Relaxed structures: LaAgO3

Hydrostatic pressure was applied to LaAgO3. The atoms and the lattice relaxed at each pressure.

LaAgO3 (Pm-3m), unstable to distortion according to a learned potential, relaxed in PBE (Quantum ESPRESSO):
{"group": "Pm-3m", "cell": {"a": 4.1}, "sites": [["Ag", "1a", 0, 0, 0], ["La", "1b", 0.5, 0.5, 0.5], ["O", "3d", 0, 0, 0.5]]}

LaAgO3 (Pm-3m), unstable to distortion according to a learned potential, relaxed in rSCAN (VASP):
{"group": "Pm-3m", "cell": {"a": 4.055}, "sites": [["Ag", "1a", 0, 0, 0], ["La", "1b", 0.5, 0.5, 0.5], ["O", "3d", 0, 0, 0.5]]}

LaAgO3 (Pm-3m), at 5 GPa, relaxed in r2SCAN (VASP):
{"group": "Pm-3m", "cell": {"a": 4.022}, "sites": [["Ag", "1a", 0, 0, 0], ["La", "1b", 0.5, 0.5, 0.5], ["O", "3d", 0, 0, 0.5]]}

LaAgO3 (Pm-3m), at 5 GPa, relaxed in PBEsol (VASP):
{"group": "Pm-3m", "cell": {"a": 3.995}, "sites": [["Ag", "1a", 0, 0, 0], ["La", "1b", 0.5, 0.5, 0.5], ["O", "3d", 0, 0, 0.5]]}

LaAgO3 (Pm-3m), at 5 GPa, relaxed in rSCAN (VASP):
{"group": "Pm-3m", "cell": {"a": 4.017}, "sites": [["Ag", "1a", 0, 0, 0], ["La", "1b", 0.5, 0.5, 0.5], ["O", "3d", 0, 0, 0.5]]}

LaAgO3 (Pm-3m), at 5 GPa, relaxed in PBE (CP2K):
{"group": "Pm-3m", "cell": {"a": 4.067}, "sites": [["Ag", "1a", 0, 0, 0], ["La", "1b", 0.5, 0.5, 0.5], ["O", "3d", 0, 0, 0.5]]}

LaAgO3 (Pm-3m), at 10 GPa, relaxed in r2SCAN (VASP):
{"group": "Pm-3m", "cell": {"a": 3.989}, "sites": [["Ag", "1a", 0, 0, 0], ["La", "1b", 0.5, 0.5, 0.5], ["O", "3d", 0, 0, 0.5]]}

LaAgO3 (Pm-3m), at 10 GPa, relaxed in PBEsol (VASP):
{"group": "Pm-3m", "cell": {"a": 3.962}, "sites": [["Ag", "1a", 0, 0, 0], ["La", "1b", 0.5, 0.5, 0.5], ["O", "3d", 0, 0, 0.5]]}

LaAgO3 (Pm-3m), at 10 GPa, relaxed in rSCAN (VASP):
{"group": "Pm-3m", "cell": {"a": 3.984}, "sites": [["Ag", "1a", 0, 0, 0], ["La", "1b", 0.5, 0.5, 0.5], ["O", "3d", 0, 0, 0.5]]}

LaAgO3 (Pm-3m), at 10 GPa, relaxed in PBE (CP2K):
{"group": "Pm-3m", "cell": {"a": 4.03}, "sites": [["Ag", "1a", 0, 0, 0], ["La", "1b", 0.5, 0.5, 0.5], ["O", "3d", 0, 0, 0.5]]}

LaAgO3 (Pm-3m), at 15 GPa, relaxed in r2SCAN (VASP):
{"group": "Pm-3m", "cell": {"a": 3.959}, "sites": [["Ag", "1a", 0, 0, 0], ["La", "1b", 0.5, 0.5, 0.5], ["O", "3d", 0, 0, 0.5]]}

LaAgO3 (Pm-3m), at 15 GPa, relaxed in PBEsol (VASP):
{"group": "Pm-3m", "cell": {"a": 3.933}, "sites": [["Ag", "1a", 0, 0, 0], ["La", "1b", 0.5, 0.5, 0.5], ["O", "3d", 0, 0, 0.5]]}

LaAgO3 (Pm-3m), at 15 GPa, relaxed in PBE (Quantum ESPRESSO):
{"group": "Pm-3m", "cell": {"a": 3.987}, "sites": [["Ag", "1a", 0, 0, 0], ["La", "1b", 0.5, 0.5, 0.5], ["O", "3d", 0, 0, 0.5]]}

LaAgO3 (Pm-3m), at 15 GPa, relaxed in rSCAN (VASP):
{"group": "Pm-3m", "cell": {"a": 3.955}, "sites": [["Ag", "1a", 0, 0, 0], ["La", "1b", 0.5, 0.5, 0.5], ["O", "3d", 0, 0, 0.5]]}
